Relaxed structures: In5Ga3Se6S2

The amount of Br in In5Ga3Se6S2 was varied, by putting it in place of one Se atom (site 2 of 6) in cells of 64 and 16 atoms. In each cell the atoms and the lattice relaxed.

In5Ga3Se6S2 (P3m1), relaxed in r2SCAN+D3(BJ):
{"group": "P3m1", "cell": {"a": 3.878, "c": 33.038}, "sites": [["Ga", "1a", 0, 0, 0.6724], ["Ga", "1b", "1/3", "2/3", 0.8382], ["Ga", "1b", "1/3", "2/3", 0.9119], ["In", "1a", 0, 0, 0.0761], ["In", "1a", 0, 0, 0.1604], ["In", "1a", 0, 0, 0.5933], ["In", "1b", "1/3", "2/3", 0.3309], ["In", "1b", "1/3", "2/3", 0.4152], ["S", "1a", 0, 0, 0.2957], ["S", "1b", "1/3", "2/3", 0.0408], ["Se", "1a", 0, 0, 0.4558], ["Se", "1a", 0, 0, 0.8049], ["Se", "1a", 0, 0, 0.945], ["Se", "1b", "1/3", "2/3", 0.2009], ["Se", "1b", "1/3", "2/3", 0.5527], ["Se", "1b", "1/3", "2/3", 0.7058]]}

In5Ga3Se6S2 (P3m1), relaxed in rVV10:
{"group": "P3m1", "cell": {"a": 3.965, "c": 32.934}, "sites": [["Ga", "1a", 0, 0, 0.6731], ["Ga", "1b", "1/3", "2/3", 0.8375], ["Ga", "1b", "1/3", "2/3", 0.9129], ["In", "1a", 0, 0, 0.0752], ["In", "1a", 0, 0, 0.1612], ["In", "1a", 0, 0, 0.5922], ["In", "1b", "1/3", "2/3", 0.3299], ["In", "1b", "1/3", "2/3", 0.4159], ["S", "1a", 0, 0, 0.2941], ["S", "1b", "1/3", "2/3", 0.0395], ["Se", "1a", 0, 0, 0.4573], ["Se", "1a", 0, 0, 0.8033], ["Se", "1a", 0, 0, 0.947], ["Se", "1b", "1/3", "2/3", 0.2026], ["Se", "1b", "1/3", "2/3", 0.5508], ["Se", "1b", "1/3", "2/3", 0.7075]]}

In5Ga3Se6S2 (P3m1), relaxed in r2SCAN+rVV10:
{"group": "P3m1", "cell": {"a": 3.876, "c": 33.008}, "sites": [["Ga", "1a", 0, 0, 0.6724], ["Ga", "1b", "1/3", "2/3", 0.8382], ["Ga", "1b", "1/3", "2/3", 0.912], ["In", "1a", 0, 0, 0.076], ["In", "1a", 0, 0, 0.1604], ["In", "1a", 0, 0, 0.5932], ["In", "1b", "1/3", "2/3", 0.3309], ["In", "1b", "1/3", "2/3", 0.4152], ["S", "1a", 0, 0, 0.2954], ["S", "1b", "1/3", "2/3", 0.0406], ["Se", "1a", 0, 0, 0.456], ["Se", "1a", 0, 0, 0.8048], ["Se", "1a", 0, 0, 0.9453], ["Se", "1b", "1/3", "2/3", 0.2011], ["Se", "1b", "1/3", "2/3", 0.5524], ["Se", "1b", "1/3", "2/3", 0.706]]}

In5Ga3Se6S2 (P3m1), relaxed in HSE06+D3(BJ):
{"group": "P3m1", "cell": {"a": 3.845, "c": 32.204}, "sites": [["Ga", "1a", 0, 0, 0.6727], ["Ga", "1b", "1/3", "2/3", 0.8373], ["Ga", "1b", "1/3", "2/3", 0.9129], ["In", "1a", 0, 0, 0.0757], ["In", "1a", 0, 0, 0.1614], ["In", "1a", 0, 0, 0.592], ["In", "1b", "1/3", "2/3", 0.3303], ["In", "1b", "1/3", "2/3", 0.416], ["S", "1a", 0, 0, 0.2942], ["S", "1b", "1/3", "2/3", 0.0396], ["Se", "1a", 0, 0, 0.4576], ["Se", "1a", 0, 0, 0.803], ["Se", "1a", 0, 0, 0.9469], ["Se", "1b", "1/3", "2/3", 0.203], ["Se", "1b", "1/3", "2/3", 0.5503], ["Se", "1b", "1/3", "2/3", 0.7071]]}

Br substituting for Se (site 2 of 6) in In5Ga3Se6S2 (P3m1), 4.17% Br, relaxed in r2SCAN+D3(BJ):
{"group": "P3m1", "cell": {"a": 7.786, "c": 32.951}, "sites": [["Br", "1a", 0, 0, 0.9394], ["Ga", "1a", 0, 0, 0.6726], ["Ga", "1c", "2/3", "1/3", 0.8381], ["Ga", "1c", "2/3", "1/3", 0.9125], ["Ga", "3d", 0.0001, 0.5001, 0.6726], ["Ga", "3d", 0.1705, 0.3409, 0.8371], ["Ga", "3d", 0.1894, 0.3788, 0.91], ["In", "1a", 0, 0, 0.0765], ["In", "1a", 0, 0, 0.161], ["In", "1a", 0, 0, 0.5933], ["In", "1c", "2/3", "1/3", 0.3309], ["In", "1c", "2/3", "1/3", 0.4154], ["In", "3d", 0.0001, 0.5, 0.1607], ["In", "3d", 0.0001, 0.5001, 0.5933], ["In", "3d", 0.0003, 0.5001, 0.0761], ["In", "3d", 0.1666, 0.3332, 0.4154], ["In", "3d", 0.1666, 0.3333, 0.3309], ["S", "1a", 0, 0, 0.2957], ["S", "1c", "2/3", "1/3", 0.041], ["S", "3d", 0.1663, 0.3326, 0.041], ["S", "3d", 0.5, 0, 0.2958], ["Se", "1a", 0, 0, 0.4559], ["Se", "1a", 0, 0, 0.8073], ["Se", "1c", "2/3", "1/3", 0.2011], ["Se", "1c", "2/3", "1/3", 0.5529], ["Se", "1c", "2/3", "1/3", 0.7059], ["Se", "3d", 0.1666, 0.3331, 0.706], ["Se", "3d", 0.1666, 0.3333, 0.5528], ["Se", "3d", 0.1668, 0.3336, 0.2011], ["Se", "3d", 0.5, 0, 0.4558], ["Se", "3d", 0.5014, 0.0028, 0.9474], ["Se", "3d", 0.5015, 0.0031, 0.804]]}

Br substituting for Se (site 2 of 6) in In5Ga3Se6S2 (P3m1), 4.17% Br, relaxed in rVV10:
{"group": "P3m1", "cell": {"a": 7.963, "c": 32.83}, "sites": [["Br", "1a", 0, 0, 0.9446], ["Ga", "1a", 0, 0, 0.6734], ["Ga", "1c", "2/3", "1/3", 0.8371], ["Ga", "1c", "2/3", "1/3", 0.9132], ["Ga", "3d", 0.1677, 0.3353, 0.8352], ["Ga", "3d", 0.1817, 0.3634, 0.9114], ["Ga", "3d", 0.5, 0, 0.6733], ["In", "1a", 0, 0, 0.0758], ["In", "1a", 0, 0, 0.1621], ["In", "1a", 0, 0, 0.5922], ["In", "1c", "2/3", "1/3", 0.33], ["In", "1c", "2/3", "1/3", 0.4163], ["In", "3d", 0.0001, 0.5001, 0.1619], ["In", "3d", 0.0001, 0.5001, 0.0755], ["In", "3d", 0.1667, 0.3333, 0.4163], ["In", "3d", 0.1667, 0.3334, 0.3299], ["In", "3d", 0.5, 0, 0.5921], ["S", "1a", 0, 0, 0.2943], ["S", "1c", "2/3", "1/3", 0.0395], ["S", "3d", 0.1664, 0.3328, 0.0396], ["S", "3d", 0.5, 0, 0.2943], ["Se", "1a", 0, 0, 0.4576], ["Se", "1a", 0, 0, 0.803], ["Se", "1c", "2/3", "1/3", 0.2029], ["Se", "1c", "2/3", "1/3", 0.5507], ["Se", "1c", "2/3", "1/3", 0.7078], ["Se", "3d", 0.0001, 0.5, 0.4575], ["Se", "3d", 0.1666, 0.3331, 0.5508], ["Se", "3d", 0.1667, 0.3333, 0.7078], ["Se", "3d", 0.1668, 0.3336, 0.203], ["Se", "3d", 0.5013, 0.0027, 0.9491], ["Se", "3d", 0.5016, 0.0033, 0.802]]}

Br substituting for Se (site 2 of 6) in In5Ga3Se6S2 (P3m1), 4.17% Br, relaxed in r2SCAN+rVV10:
{"group": "P3m1", "cell": {"a": 7.78, "c": 32.925}, "sites": [["Br", "1a", 0, 0, 0.9397], ["Ga", "1a", 0, 0, 0.6727], ["Ga", "1c", "2/3", "1/3", 0.8381], ["Ga", "1c", "2/3", "1/3", 0.9125], ["Ga", "3d", 0.0002, 0.5001, 0.6726], ["Ga", "3d", 0.1703, 0.3407, 0.8371], ["Ga", "3d", 0.1895, 0.3791, 0.9101], ["In", "1a", 0, 0, 0.0764], ["In", "1a", 0, 0, 0.161], ["In", "1a", 0, 0, 0.5932], ["In", "1c", "2/3", "1/3", 0.3309], ["In", "1c", "2/3", "1/3", 0.4155], ["In", "3d", 0.0001, 0.5001, 0.5932], ["In", "3d", 0.0002, 0.5001, 0.1608], ["In", "3d", 0.0004, 0.5002, 0.0761], ["In", "3d", 0.1667, 0.3333, 0.4155], ["In", "3d", "1/6", "1/3", 0.3309], ["S", "1a", 0, 0, 0.2955], ["S", "1c", "2/3", "1/3", 0.0408], ["S", "3d", 0.1663, 0.3326, 0.0407], ["S", "3d", 0.5, 0, 0.2956], ["Se", "1a", 0, 0, 0.4561], ["Se", "1a", 0, 0, 0.807], ["Se", "1c", "2/3", "1/3", 0.2012], ["Se", "1c", "2/3", "1/3", 0.5526], ["Se", "1c", "2/3", "1/3", 0.7061], ["Se", "3d", 0.1666, 0.3332, 0.7062], ["Se", "3d", 0.1666, 0.3333, 0.5526], ["Se", "3d", 0.1668, 0.3336, 0.2014], ["Se", "3d", 0.5, 0, 0.4561], ["Se", "3d", 0.5015, 0.0029, 0.8039], ["Se", "3d", 0.5015, 0.003, 0.9476]]}

Br substituting for Se (site 2 of 6) in In5Ga3Se6S2 (P3m1), 4.17% Br, relaxed in HSE06+D3(BJ):
{"group": "P3m1", "cell": {"a": 7.71, "c": 32.157}, "sites": [["Br", "1a", 0, 0, 0.9395], ["Ga", "1a", 0, 0, 0.6729], ["Ga", "1c", "2/3", "1/3", 0.8373], ["Ga", "1c", "2/3", "1/3", 0.9134], ["Ga", "3d", 0.0004, 0.5002, 0.6729], ["Ga", "3d", 0.1709, 0.3418, 0.8362], ["Ga", "3d", 0.1914, 0.3827, 0.9108], ["In", "1a", 0, 0, 0.0761], ["In", "1a", 0, 0, 0.162], ["In", "1a", 0, 0, 0.592], ["In", "1c", "2/3", "1/3", 0.3305], ["In", "1c", "2/3", "1/3", 0.4163], ["In", "3d", 0.0003, 0.5001, 0.592], ["In", "3d", 0.0003, 0.5002, 0.1618], ["In", "3d", 0.0007, 0.5004, 0.0758], ["In", "3d", 0.1666, 0.3333, 0.4163], ["In", "3d", 0.1667, 0.3334, 0.3305], ["S", "1a", 0, 0, 0.2945], ["S", "1c", "2/3", "1/3", 0.04], ["S", "3d", 0.1662, 0.3324, 0.0398], ["S", "3d", 0.5, 0, 0.2945], ["Se", "1a", 0, 0, 0.4578], ["Se", "1a", 0, 0, 0.8056], ["Se", "1c", "2/3", "1/3", 0.2031], ["Se", "1c", "2/3", "1/3", 0.5505], ["Se", "1c", "2/3", "1/3", 0.707], ["Se", "3d", 0.1665, 0.3331, 0.7073], ["Se", "3d", 0.1666, 0.3332, 0.5504], ["Se", "3d", 0.1667, 0.3335, 0.2032], ["Se", "3d", 0.5, 0, 0.4577], ["Se", "3d", 0.5017, 0.0034, 0.802], ["Se", "3d", 0.502, 0.0041, 0.9495]]}

Br substituting for Se (site 2 of 6) in In5Ga3Se6S2 (P3m1), 16.7% Br, relaxed in r2SCAN+D3(BJ):
16
Lattice="3.9034 -0.0344 0.0165 -1.9219 -3.3289 0 -0.1342 0.0775 -32.9068" pbc="T T T"
Br 1.881 -1.228 -31.121
Ga -0.353 -2.157 -29.498
Ga 0.232 -0.276 -27.578
Se 2.144 -1.38 -26.4
Se 0.141 -2.443 -23.279
Ga 0.107 -0.204 -22.184
In 0.092 -0.195 -19.571
Se 0.123 -2.432 -18.227
Se 0.045 -0.168 -15.034
In 0.076 -2.405 -13.69
In 0.061 -2.396 -10.906
S 0.022 -0.154 -9.75
Se 0.081 -2.408 -6.616
In 0.039 -0.164 -5.285
In 0.032 -0.16 -2.501
S 0.062 -2.397 -1.333

Br substituting for Se (site 2 of 6) in In5Ga3Se6S2 (P3m1), 16.7% Br, relaxed in rVV10:
16
Lattice="3.9882 -0.0177 0.0129 -1.9788 -3.4273 0 -0.1077 0.0622 -32.6683" pbc="T T T"
Br 1.943 -1.268 -30.983
Ga -0.185 -2.324 -29.354
Ga 0.146 -0.23 -27.303
Se 2.129 -1.375 -26.104
Se 0.11 -2.494 -23.201
Ga 0.091 -0.199 -22.08
In 0.079 -0.192 -19.416
Se 0.094 -2.485 -18.054
Se 0.082 -0.193 -14.983
In 0.096 -2.486 -13.619
In 0.087 -2.481 -10.786
S 0.066 -0.184 -9.624
Se 0.092 -2.484 -6.616
In 0.069 -0.186 -5.264
In 0.058 -0.179 -2.432
S 0.071 -2.472 -1.263

Br substituting for Se (site 2 of 6) in In5Ga3Se6S2 (P3m1), 16.7% Br, relaxed in r2SCAN+rVV10:
16
Lattice="3.9008 -0.0339 0.0163 -1.921 -3.3274 0 -0.1332 0.0769 -32.8483" pbc="T T T"
Br 1.879 -1.227 -31.077
Ga -0.348 -2.159 -29.452
Ga 0.228 -0.274 -27.533
Se 2.14 -1.377 -26.352
Se 0.143 -2.442 -23.25
Ga 0.109 -0.205 -22.15
In 0.095 -0.197 -19.537
Se 0.125 -2.432 -18.188
Se 0.046 -0.168 -15.016
In 0.076 -2.404 -13.668
In 0.061 -2.395 -10.883
S 0.022 -0.155 -9.722
Se 0.079 -2.406 -6.606
In 0.038 -0.164 -5.271
In 0.031 -0.16 -2.487
S 0.061 -2.395 -1.314
